Relaxed structures: Al4Se3S

One point defect at a time was put into Al4Se3S: S vacancy; Se vacancy (site 1 of 3). The perfect cell has 32 atoms. Its lattice was held, and the atoms relaxed.

A neutral S vacancy in Al4Se3S (P3m1), 32-atom cell, relaxed in PBE+D3(BJ) (GPAW):
{"group": "P3m1", "cell": {"a": 7.371, "c": 16.147}, "sites": [["Al", "1a", 0, 0, 0.1667], ["Al", "1a", 0, 0, 0.3255], ["Al", "1b", "1/3", "2/3", 0.6806], ["Al", "1b", "1/3", "2/3", 0.8386], ["Al", "3d", 0.3074, 0.1537, 0.8388], ["Al", "3d", 0.3248, 0.1624, 0.6786], ["Al", "3d", 0.5003, 0.0006, 0.3245], ["Al", "3d", 0.5003, 0.0007, 0.1654], ["S", "3d", 0.5013, 0.0027, 0.8964], ["Se", "1a", 0, 0, 0.5987], ["Se", "1b", "1/3", "2/3", 0.0923], ["Se", "1b", "1/3", "2/3", 0.3984], ["Se", "3d", 0.3316, 0.1658, 0.0913], ["Se", "3d", 0.334, 0.167, 0.3991], ["Se", "3d", 0.5004, 0.0008, 0.6069]]}

A neutral Se vacancy (site 1 of 3) in Al4Se3S (P3m1), 32-atom cell, relaxed in PBE+D3(BJ) (GPAW):
{"group": "P3m1", "cell": {"a": 7.371, "c": 16.147}, "sites": [["Al", "1a", 0, 0, 0.173], ["Al", "1a", 0, 0, 0.3305], ["Al", "1b", "1/3", "2/3", 0.6746], ["Al", "1b", "1/3", "2/3", 0.8335], ["Al", "3d", 0.0116, 0.5058, 0.1706], ["Al", "3d", 0.0403, 0.5202, 0.3306], ["Al", "3d", 0.3336, 0.1668, 0.6735], ["Al", "3d", 0.3336, 0.1668, 0.8326], ["S", "1a", 0, 0, 0.895], ["S", "3d", 0.5003, 0.0006, 0.8952], ["Se", "1a", 0, 0, 0.5999], ["Se", "1b", "1/3", "2/3", 0.0888], ["Se", "3d", 0.0014, 0.5007, 0.5994], ["Se", "3d", 0.3348, 0.1674, 0.1], ["Se", "3d", 0.3378, 0.1689, 0.3995]]}
